Relaxed structures: CaMoO4

The amount of Ta in CaMoO4 was varied, by putting it in place of one Mo atom in cells of 60 and 24 atoms. In each cell the atoms and the lattice relaxed.

Ta substituting for Mo in CaMoO4 (I41/a), 10% Ta, spin-polarized, relaxed in LDA:
{"group": "I-4", "cell": {"a": 11.493, "c": 11.024}, "sites": [["Ca", "2b", 0, 0, 0.5], ["Ca", "2d", 0, 0.5, 0.75], ["Ca", "8g", 0.0963, 0.2001, 0.2479], ["Ca", "8g", 0.101, 0.6998, 0.0009], ["Mo", "2c", 0, 0.5, 0.25], ["Mo", "8g", 0.1004, 0.198, 0.7551], ["Mo", "8g", 0.1012, 0.7006, 0.5026], ["O", "8g", 0.0133, 0.3719, 0.1623], ["O", "8g", 0.024, 0.8673, 0.0934], ["O", "8g", 0.0262, 0.3143, 0.414], ["O", "8g", 0.0299, 0.818, 0.8415], ["O", "8g", 0.0712, 0.3845, 0.9104], ["O", "8g", 0.0736, 0.8847, 0.3379], ["O", "8g", 0.0836, 0.3244, 0.6651], ["O", "8g", 0.0865, 0.8306, 0.5878], ["O", "8g", 0.213, 0.2711, 0.086], ["O", "8g", 0.2188, 0.7687, 0.1623], ["Ta", "2a", 0, 0, 0]]}

Ta substituting for Mo in CaMoO4 (I41/a), 25% Ta, spin-polarized, relaxed in LDA:
24
Lattice="2.5714 2.5745 -5.4803 2.5714 2.5745 5.4803 5.1514 -5.1576 0" pbc="T T T"
O 6.456 -0.902 -3.781
O 3.823 0.811 -3.68
Mo 2.574 -0.002 -2.723
Ca 5.145 2.572 -2.703
O 3.394 -1.25 -1.765
O 1.753 1.246 -1.765
O 8.618 -1.276 -1.73
O 6.823 1.263 -1.73
O 6.002 -1.23 -1.016
O 4.3 1.196 -0.94
Ca 7.73 -2.565 -0.001
Mo 5.175 -0.021 -0.003
Mo 10.267 0.008 -0.003
Ca 7.711 2.552 -0.001
O 9.082 -0.862 0.979
O 3.939 -0.847 0.974
O 1.208 0.842 0.974
O 6.359 0.849 0.979
O 6.414 -1.685 1.699
O 3.896 1.759 1.8
Ta 5.149 -2.581 2.728
Ca 7.721 -0.006 2.703
O 6.868 -1.358 4.464
O 3.419 1.374 4.54
